Relaxed structures: SiGe3H

The hydrogen that caps both faces of a (010) film of SiGe3 was replaced by F, Cl or Br. The film has 20 atoms in its cell. They relaxed, at the in-plane lattice that an earlier step gave it.

A sheet of SiGe3H, relaxed in PBEsol (GPAW):
20
Lattice="3.9599 0 0 0 6.8482 0 0 0 26.7186" pbc="T T F"
H 1.98 1.157 6.539
H 0 4.552 6.54
Ge 1.98 1.12 8.102
Ge 0 4.587 8.104
Ge 0 2.282 8.915
Si 1.98 5.707 8.866
Si 0 2.282 11.325
Ge 1.98 5.707 11.282
Ge 1.98 1.166 12.125
Ge 0 4.542 12.127
Ge 1.98 1.166 14.593
Ge 0 4.542 14.591
Si 0 2.282 15.393
Ge 1.98 5.707 15.437
Ge 0 2.282 17.804
Si 1.98 5.707 17.852
Ge 1.98 1.12 18.617
Ge 0 4.587 18.615
H 1.98 1.157 20.18
H 0 4.552 20.178

A sheet of SiGe3H, with F for the outermost H, relaxed in PBEsol (GPAW):
20
Lattice="3.9599 0 0 0 6.8482 0 0 0 26.9229" pbc="T T F"
F 1.98 1.162 6.47
F 0 4.548 6.467
Ge 1.98 1.122 8.228
Ge 0 4.581 8.225
Ge 0 2.281 9.009
Si 1.98 5.704 8.955
Si 0 2.284 11.425
Ge 1.98 5.709 11.379
Ge 1.98 1.168 12.227
Ge 0 4.543 12.228
Ge 1.98 1.168 14.696
Ge 0 4.543 14.694
Si 0 2.284 15.498
Ge 1.98 5.709 15.543
Ge 0 2.281 17.914
Si 1.98 5.704 17.968
Ge 1.98 1.122 18.695
Ge 0 4.581 18.698
F 1.98 1.162 20.452
F 0 4.548 20.456

A sheet of SiGe3H, with Cl for the outermost H, relaxed in PBEsol (GPAW):
20
Lattice="3.9599 0 0 0 6.8482 0 0 0 27.8227" pbc="T T F"
Cl 1.98 1.148 6.485
Cl 0 4.568 6.487
Ge 1.98 1.119 8.647
Ge 0 4.585 8.65
Si 1.98 5.705 9.409
Ge 0 2.28 9.456
Ge 1.98 5.707 11.831
Si 0 2.282 11.873
Ge 1.98 1.167 12.676
Ge 0 4.541 12.678
Ge 1.98 1.167 15.146
Ge 0 4.541 15.145
Si 0 2.282 15.949
Ge 1.98 5.707 15.992
Ge 0 2.28 18.367
Si 1.98 5.705 18.414
Ge 1.98 1.119 19.176
Ge 0 4.585 19.172
Cl 1.98 1.148 21.338
Cl 0 4.568 21.336

A sheet of SiGe3H, with Br for the outermost H, relaxed in PBEsol (GPAW):
20
Lattice="3.9599 0 0 0 6.8482 0 0 0 28.1826" pbc="T T F"
Br 1.98 1.148 6.506
Br 0 4.572 6.51
Ge 1.98 1.118 8.821
Ge 0 4.584 8.827
Ge 0 2.279 9.635
Si 1.98 5.704 9.587
Ge 1.98 5.707 12.01
Si 0 2.282 12.054
Ge 1.98 1.167 12.856
Ge 0 4.541 12.858
Ge 1.98 1.167 15.326
Ge 0 4.541 15.325
Si 0 2.282 16.128
Ge 1.98 5.707 16.173
Ge 0 2.279 18.547
Si 1.98 5.704 18.596
Ge 1.98 1.118 19.361
Ge 0 4.584 19.356
Br 1.98 1.148 21.676
Br 0 4.572 21.673
